Computed properties of LiBa4AgC2O10 (I-42m)

LiBa4AgC2O10 was derived from LiBa4CuC2O10 (I-42m) by replacing Cu by Ag.

How was it computed?
The DFT code relaxed the cell in r2SCAN, with the DFT code's soft PAW datasets, plane waves to 500 eV, Gaussian smearing of 0.02 eV. A copy was also relaxed with the hybrid HSE06.

Computing times, on virtual CPUs of a shared Intel Xeon server
Method | k-points | One run
r2SCAN | 4×4×4 | 2.1 min on 2 CPUs
r2SCAN+D3(BJ) | 4×4×4 | 2 min on 1 CPU
r2SCAN0 | 3×3×3 | 3 min on 4 CPUs
HSE06 | 3×3×3 | 4.7 min on 2 CPUs
One run is the wall time to compute the 18-atom cell from scratch, at fixed geometry with those k-points, plus any analysis of its bands, orbitals and charges, which differs between methods. Semilocal runs correct the energies, forces and stresses of r2SCAN0 and HSE06 for a coarse k-mesh, and a single run's time leaves them out.

The formation energy's elemental references include diamond-cubic C. The HSE06 k-mesh is coarse, which can put its gap about 0.05 eV off.

Where are the atoms?
The crystal is tetragonal (I-42m). Its primitive cell in extended XYZ format, in Å:
18
Lattice="0 0 5.8458 -5.8458 0 0 2.9229 -7.6374 -2.9229" pbc="T T T"
Li 0 0 0
C -2.923 -4.115 2.923
C 0 -3.522 0
O -2.923 -5.409 2.923
O 0 -2.228 0
O -2.127 -3.49 2.127
O 0.796 -4.147 0.796
O -3.719 -3.49 3.719
O -0.796 -4.147 -0.796
O 1.411 -7.611 -1.411
O -1.512 -0.026 4.334
O -1.411 -7.611 1.411
O -4.334 -0.026 1.512
Ag -2.923 0 2.923
Ba -2.923 -5.833 0
Ba -2.923 -1.804 0
Ba 0 -1.804 2.923
Ba 0 -5.833 2.923

What does the calculation predict?
Property | Method and value
Band gap (eV) | r2SCAN gives 1.91, HSE06 gives 3.20
Formation energy (eV/atom) | r2SCAN gives −2.257, HSE06 gives −2.097
Volume per atom (Å³) | r2SCAN gives 14.50, HSE06 gives 14.56
Mean static permittivity | r2SCAN gives 15.7

In r2SCAN the gap is indirect; the valence edge is mainly O p; the conduction edge is mainly O p and Ag d. r2SCAN0 typically makes a semiconductor's gap 0.7 eV too wide. The hybrid r2SCAN0 in a DFT program disagrees on the band gap, giving 4.28 eV.

What is known of its stability?
At 0 K, r2SCAN finds no imaginary vibration at the zone centre.